Relaxed structures: SnSi4C5

In SnSi4C5, one Sn atom in 5 was replaced by Al, Ga or Sb. All runs used one cell of 50 atoms, in which the atoms and the lattice relaxed.

Al substituting for Sn in SnSi4C5 (Cm), 1 in 5, relaxed in PBEsol:
50
Lattice="3.8072 0 -6.7747 -5.2505 -7.8326 -0.0088 -5.2505 7.8326 -0.0088" pbc="T T T"
Sn -4.8 -3.066 -6.469
Sn 0.45 -1.58 -6.461
Al -4.811 0 -6.478
Sn 0.45 1.58 -6.461
Sn -4.8 3.066 -6.469
C -4.216 -4.666 -5.191
C -4.234 -1.455 -5.22
C 1.056 0 -5.185
C -4.234 1.455 -5.22
C -4.216 4.666 -5.191
Si -2.361 -4.697 -5.056
Si -2.385 -1.546 -5.067
Si -7.575 0 -5.092
Si -2.385 1.546 -5.067
Si -2.361 4.697 -5.056
C -1.856 -3.124 -4.104
C -7.106 -1.565 -4.1
C -1.841 0 -4.095
C -7.106 1.565 -4.1
C -1.856 3.124 -4.104
Si -5.246 -1.544 -3.664
Si -5.246 1.544 -3.664
Si -5.25 -4.696 -3.648
Si 0.014 0 -3.641
Si -5.25 4.696 -3.648
C -4.757 -6.262 -2.675
C -4.759 -3.123 -2.675
C -4.759 3.123 -2.675
C -4.757 6.262 -2.675
C -4.771 0 -2.647
Si -2.854 -6.291 -2.455
Si -2.852 -3.13 -2.479
Si -2.857 0 -2.473
Si -2.852 3.13 -2.479
Si -2.854 6.291 -2.455
C -2.34 -4.701 -1.566
C -2.327 -1.564 -1.56
C -2.327 1.564 -1.56
C -2.34 4.701 -1.566
C -7.645 0 -1.484
Si -5.784 -3.132 -1.071
Si -5.827 0 -1.053
Si -5.784 3.132 -1.071
Si -0.509 -1.541 -1.048
Si -0.509 1.541 -1.048
C -5.467 -4.703 -0.044
C -5.467 -1.57 -0.039
C -0.114 0 -0.023
C -5.467 1.57 -0.039
C -5.467 4.703 -0.044

Ga substituting for Sn in SnSi4C5 (Cm), 1 in 5, relaxed in PBEsol:
50
Lattice="3.8095 0 -6.7759 -5.2523 -7.8368 -0.0081 -5.2523 7.8368 -0.0081" pbc="T T T"
Sn -4.801 -3.069 -6.469
Sn 0.452 -1.58 -6.46
Ga -4.813 0 -6.485
Sn 0.452 1.58 -6.46
Sn -4.801 3.069 -6.469
C -4.217 -4.671 -5.191
C -4.23 -1.471 -5.211
C 1.055 0 -5.185
C -4.23 1.471 -5.211
C -4.217 4.671 -5.191
Si -2.361 -4.699 -5.057
Si -2.38 -1.549 -5.066
Si -7.581 0 -5.09
Si -2.38 1.549 -5.066
Si -2.361 4.699 -5.057
C -1.855 -3.127 -4.103
C -7.107 -1.565 -4.101
C -1.84 0 -4.095
C -7.107 1.565 -4.101
C -1.855 3.127 -4.103
Si -5.249 -1.546 -3.66
Si -5.249 1.546 -3.66
Si -5.25 -4.698 -3.647
Si 0.015 0 -3.641
Si -5.25 4.698 -3.647
C -4.758 -6.266 -2.673
C -4.76 -3.126 -2.674
C -4.76 3.126 -2.674
C -4.758 6.266 -2.673
C -4.772 0 -2.647
Si -2.855 -6.292 -2.459
Si -2.853 -3.132 -2.478
Si -2.858 0 -2.474
Si -2.853 3.132 -2.478
Si -2.855 6.292 -2.459
C -2.34 -4.704 -1.565
C -2.329 -1.565 -1.561
C -2.329 1.565 -1.561
C -2.34 4.704 -1.565
C -7.639 0 -1.497
Si -5.785 -3.134 -1.07
Si -0.512 -1.545 -1.05
Si -5.824 0 -1.052
Si -0.512 1.545 -1.05
Si -5.785 3.134 -1.07
C -5.468 -4.706 -0.043
C -5.469 -1.57 -0.038
C -0.131 0 -0.026
C -5.469 1.57 -0.038
C -5.468 4.706 -0.043

Sb substituting for Sn in SnSi4C5 (Cm), 1 in 5, relaxed in PBEsol:
50
Lattice="3.8174 0 -6.7763 -5.2576 -7.9073 -0.0049 -5.2576 7.9073 -0.0049" pbc="T T T"
Sn 0.456 -4.729 -6.457
Sn 0.456 4.729 -6.457
Sn 0.464 -1.583 -6.445
Sb -4.794 0 -6.444
Sn 0.464 1.583 -6.445
C -4.218 -4.739 -5.183
C -4.227 -1.567 -5.203
C 1.045 0 -5.185
C -4.227 1.567 -5.203
C -4.218 4.739 -5.183
Si -2.369 -4.741 -5.052
Si -2.352 -1.578 -5.055
Si -2.352 1.578 -5.055
Si -2.369 4.741 -5.052
Si -7.629 0 -5.038
C -1.856 -3.159 -4.103
C -7.11 -1.579 -4.098
C -1.85 0 -4.103
C -7.11 1.579 -4.098
C -1.856 3.159 -4.103
Si -5.251 -4.742 -3.646
Si -5.257 -1.579 -3.634
Si 0.013 0 -3.642
Si -5.257 1.579 -3.634
Si -5.251 4.742 -3.646
C -4.765 -6.325 -2.668
C -4.763 -3.158 -2.674
C -4.769 0 -2.668
C -4.763 3.158 -2.674
C -4.765 6.325 -2.668
Si -2.865 -6.309 -2.474
Si -2.853 -3.157 -2.476
Si -2.853 0 -2.473
Si -2.853 3.157 -2.476
Si -2.865 6.309 -2.474
C -2.339 -4.74 -1.566
C -2.336 -1.575 -1.56
C -2.336 1.575 -1.56
C -2.339 4.74 -1.566
C -7.607 0 -1.545
Si -5.787 -3.16 -1.066
Si -0.527 -1.598 -1.065
Si -5.771 0 -1.053
Si -0.527 1.598 -1.065
Si -5.787 3.16 -1.066
C -5.477 -4.741 -0.039
C -5.475 -1.581 -0.041
C -0.189 0 -0.025
C -5.475 1.581 -0.041
C -5.477 4.741 -0.039
